Magnetic moments of Eu3In3Bi4 (I-43d)

The starting structure is that of Sm3Au3Bi4 (I-43d), with Sm replaced by Eu, and Au replaced by In.

Method
VASP relaxed the atoms and the lattice in PBE+U, with PBE PAW potentials (In_d, Eu, Bi), a 520 eV cutoff, Gaussian smearing of 0.1 eV, U = 6 eV on Eu f and 4×4×4 k-points along the computed cell's own vectors. The spins are collinear and spin–orbit coupling is left out, so no moment has an orbital part. An atom's moment is the part within a sphere round it, so the atoms' moments needn't add up to the cell's. In a test, a search of spin orders like the one below ended with antiparallel spins for three in four known antiferromagnets, and with parallel ones for seven in eight ferromagnets.

Computing times, on virtual CPUs of a shared server
Method | k-points | Work | Runs | Total CPU time
PBE+U (VASP) | 4×4×4 | 1 cell of 20 atoms, relaxed | 5 | 35 h
A total includes any relaxation, mostly from another method's geometry, and further runs for band edges, spin states, other properties or references, whose cells and meshes can differ.

The PBE+U formation energy is against the pure elements, each relaxed by the same method, and has no fitted corrections. In a test on known compounds, such values lay typically 0.05 eV per atom from measured enthalpies, and over 0.18 in one case of ten. It doesn't show whether the crystal is stable against other compounds.

Structure
The crystal is cubic, I-43d (No. 220), with a = 11.087 Å. These and the sites are of the conventional cell, and the computed one has 20 atoms.

Element | Site | Position | Spin moment in PBE+U (μB)
In | 12a | 0, 1/4, 0.3750 | 0.03
Eu | 12b | 0, 1/4, 0.8750 | 6.77
Bi | 16c | 0.1630, 0.1630, 0.1630 | −0.02

Results
Net spin moment of the 20-atom cell: PBE+U gives 43.41 μB
Formation energy: PBE+U gives −0.418 eV/atom
Volume: PBE+U gives 34.07 Å³ per atom

In PBE+U the state given has parallel spins, and no gap or one of under 0.1 eV. Its spins started with sizes of 7 μB on Eu. The crystal was first relaxed from a start with parallel spins, and two other patterns of signs were then tried at that geometry. The first state is the one given. The nearest other had antiparallel spins that don't cancel, with a net moment of 28.98 μB for this cell, and lay 2 meV per atom of Eu above it. So small a difference leaves the true order open. The relaxation kept the symmetry of the atoms and their starting spins. Any distortions of under 0.02 Å were then averaged out.